Relaxed structures: WMoSe2Te2

One point defect at a time was put into WMoSe2Te2: W-on-Mo antisite; Mo-on-W antisite; Li interstitial. The perfect cell has 24 atoms. Its lattice was held, and the atoms relaxed.

A neutral W-on-Mo antisite in WMoSe2Te2 (P-6m2), 24-atom cell, relaxed in rev-vdW-DF2 (VASP):
{"group": "P-6m2", "cell": {"a": 6.825, "c": 13.621}, "sites": [["Mo", "3j", 0.5002, 0.0004, 0], ["Se", "2g", 0, 0, 0.3789], ["Se", "6n", 0.5, 0, 0.379], ["Te", "2i", "2/3", "1/3", 0.1369], ["Te", "6n", 0.1671, 0.3342, 0.1369], ["W", "1a", 0, 0, 0], ["W", "1f", "2/3", "1/3", 0.5], ["W", "3k", 0.1667, 0.3333, 0.5]]}

A neutral Mo-on-W antisite in WMoSe2Te2 (P-6m2), 24-atom cell, relaxed in rev-vdW-DF2 (VASP):
{"group": "P-6m2", "cell": {"a": 6.825, "c": 13.621}, "sites": [["Mo", "1b", 0, 0, 0.5], ["Mo", "1c", "1/3", "2/3", 0], ["Mo", "3j", "1/3", "1/6", 0], ["Se", "2h", "1/3", "2/3", 0.3793], ["Se", "6n", 0.3336, 0.1668, 0.379], ["Te", "2g", 0, 0, 0.1367], ["Te", "6n", 0.5, 0, 0.1368], ["W", "3k", 0.5007, 0.0013, 0.5]]}

A neutral Li interstitial in WMoSe2Te2 (P-6m2), 24-atom cell, spin-polarized, relaxed in rev-vdW-DF2 (VASP):
{"group": "P3m1", "cell": {"a": 6.825, "c": 13.621}, "sites": [["Li", "1a", 0, 0, 0.2718], ["Mo", "1c", "2/3", "1/3", 0.9931], ["Mo", "3d", 0.1684, 0.3368, 0.9932], ["Se", "1c", "2/3", "1/3", 0.3828], ["Se", "1c", "2/3", "1/3", 0.6272], ["Se", "3d", 0.1662, 0.3325, 0.6262], ["Se", "3d", 0.1686, 0.3371, 0.3859], ["Te", "1b", "1/3", "2/3", 0.1322], ["Te", "1b", "1/3", "2/3", 0.8552], ["Te", "3d", 0.3331, 0.1665, 0.8567], ["Te", "3d", 0.3342, 0.1671, 0.1289], ["W", "1b", "1/3", "2/3", 0.5065], ["W", "3d", 0.3373, 0.1687, 0.5054]]}
